Relaxed structures: LuPdIn

Biaxial strain was applied to LuPdIn in the (0001) plane. Positive strain is tensile. Indices refer to the conventional cell of the ordered crystal (P-62m). The atoms and the rest of the lattice relaxed, so that the only stress is the imposed one.

LuPdIn (P-62m), relaxed in r2SCAN:
{"group": "P-62m", "cell": {"a": 7.627, "c": 3.713}, "sites": [["In", "3f", 0, 0.737, 0], ["Lu", "3g", 0, 0.4057, 0.5], ["Pd", "1b", 0, 0, 0.5], ["Pd", "2c", "1/3", "2/3", 0]]}

LuPdIn (P-62m), relaxed in PBEsol:
{"group": "P-62m", "cell": {"a": 7.571, "c": 3.679}, "sites": [["In", "3f", 0, 0.7361, 0], ["Lu", "3g", 0, 0.4051, 0.5], ["Pd", "1b", 0, 0, 0.5], ["Pd", "2c", "1/3", "2/3", 0]]}

LuPdIn (P-62m), -2% biaxial strain in the (0001) plane, relaxed in r2SCAN:
{"group": "P-62m", "cell": {"a": 7.474, "c": 3.812}, "sites": [["In", "3f", 0, 0.7389, 0], ["Lu", "3g", 0, 0.4076, 0.5], ["Pd", "1b", 0, 0, 0.5], ["Pd", "2c", "1/3", "2/3", 0]]}

LuPdIn (P-62m), -2% biaxial strain in the (0001) plane, relaxed in PBEsol:
{"group": "P-62m", "cell": {"a": 7.419, "c": 3.787}, "sites": [["In", "3f", 0, 0.7387, 0], ["Lu", "3g", 0, 0.4075, 0.5], ["Pd", "1b", 0, 0, 0.5], ["Pd", "2c", "1/3", "2/3", 0]]}

LuPdIn (P-62m), -1% biaxial strain in the (0001) plane, relaxed in r2SCAN:
{"group": "P-62m", "cell": {"a": 7.55, "c": 3.759}, "sites": [["In", "3f", 0, 0.7378, 0], ["Lu", "3g", 0, 0.4066, 0.5], ["Pd", "1b", 0, 0, 0.5], ["Pd", "2c", "1/3", "2/3", 0]]}

LuPdIn (P-62m), -1% biaxial strain in the (0001) plane, relaxed in PBEsol:
{"group": "P-62m", "cell": {"a": 7.495, "c": 3.73}, "sites": [["In", "3f", 0, 0.7372, 0], ["Lu", "3g", 0, 0.4062, 0.5], ["Pd", "1b", 0, 0, 0.5], ["Pd", "2c", "1/3", "2/3", 0]]}

LuPdIn (P-62m), +1% biaxial strain in the (0001) plane, relaxed in r2SCAN:
{"group": "P-62m", "cell": {"a": 7.703, "c": 3.67}, "sites": [["In", "3f", 0, 0.7362, 0], ["Lu", "3g", 0, 0.4048, 0.5], ["Pd", "1b", 0, 0, 0.5], ["Pd", "2c", "1/3", "2/3", 0]]}

LuPdIn (P-62m), +1% biaxial strain in the (0001) plane, relaxed in PBEsol:
{"group": "P-62m", "cell": {"a": 7.646, "c": 3.634}, "sites": [["In", "3g", 0, 0.7351, 0.5], ["Lu", "3f", 0, 0.404, 0], ["Pd", "1a", 0, 0, 0], ["Pd", "2d", "1/3", "2/3", 0.5]]}

LuPdIn (P-62m), +2% biaxial strain in the (0001) plane, relaxed in r2SCAN:
{"group": "P-62m", "cell": {"a": 7.779, "c": 3.619}, "sites": [["In", "3f", 0, 0.7347, 0], ["Lu", "3g", 0, 0.4034, 0.5], ["Pd", "1b", 0, 0, 0.5], ["Pd", "2c", "1/3", "2/3", 0]]}

LuPdIn (P-62m), +2% biaxial strain in the (0001) plane, relaxed in PBEsol:
{"group": "P-62m", "cell": {"a": 7.722, "c": 3.577}, "sites": [["In", "3f", 0, 0.7334, 0], ["Lu", "3g", 0, 0.4025, 0.5], ["Pd", "1b", 0, 0, 0.5], ["Pd", "2c", "1/3", "2/3", 0]]}

LuPdIn (P-62m), +2% biaxial strain in the (0001) plane, other dimensions held, relaxed in r2SCAN:
{"group": "P-62m", "cell": {"a": 7.779, "c": 3.713}, "sites": [["In", "3f", 0, 0.7369, 0], ["Lu", "3g", 0, 0.4054, 0.5], ["Pd", "1b", 0, 0, 0.5], ["Pd", "2c", "1/3", "2/3", 0]]}

LuPdIn (P-62m), +2% biaxial strain in the (0001) plane, other dimensions held, relaxed in PBEsol:
{"group": "P-62m", "cell": {"a": 7.722, "c": 3.68}, "sites": [["In", "3g", 0, 0.7361, 0.5], ["Lu", "3f", 0, 0.4048, 0], ["Pd", "1a", 0, 0, 0], ["Pd", "2d", "1/3", "2/3", 0.5]]}
